Relaxed structures: MgZnO2

Biaxial strain was applied to MgZnO2 in the (11-20) plane. Positive strain is tensile. The atoms and the rest of the lattice relaxed, so that the only stress is the imposed one.

MgZnO2 (P3m1), +1% biaxial strain in the (11-20) plane, relaxed in PBEsol (VASP):
{"group": "Cm", "cell": {"a": 5.715, "b": 3.234, "c": 5.182, "beta": 90.0}, "sites": [["Mg", "2a", 0.3323, 0, 0.0055], ["O", "2a", 0.0019, 0, 0.1152], ["O", "2a", 0.3312, 0, 0.6202], ["Zn", "2a", 0.0012, 0, 0.4985]]}

MgZnO2 (P3m1), +2% biaxial strain in the (11-20) plane, relaxed in PBEsol (VASP):
{"group": "Cm", "cell": {"a": 5.772, "b": 3.203, "c": 5.233, "beta": 90.0}, "sites": [["Mg", "2a", 0.3314, 0, 0.0044], ["O", "2a", 0.0036, 0, 0.1165], ["O", "2a", 0.3293, 0, 0.6213], ["Zn", "2a", 0.0023, 0, 0.4971]]}

MgZnO2 (P3m1), +3% biaxial strain in the (11-20) plane, relaxed in PBEsol (VASP):
{"group": "Cm", "cell": {"a": 5.828, "b": 3.174, "c": 5.284, "beta": 90.0}, "sites": [["Mg", "2a", 0.3306, 0, 0.0035], ["O", "2a", 0.0052, 0, 0.1177], ["O", "2a", 0.3276, 0, 0.6223], ["Zn", "2a", 0.0032, 0, 0.496]]}

MgZnO2 (P3m1), +3% biaxial strain in the (11-20) plane, other dimensions held, relaxed in PBEsol (VASP):
{"group": "Cm", "cell": {"a": 5.828, "b": 3.267, "c": 5.284, "beta": 90.0}, "sites": [["Mg", "2a", 0.3321, 0, 0.005], ["O", "2a", 0.0027, 0, 0.1165], ["O", "2a", 0.3305, 0, 0.6203], ["Zn", "2a", 0.0014, 0, 0.4975]]}
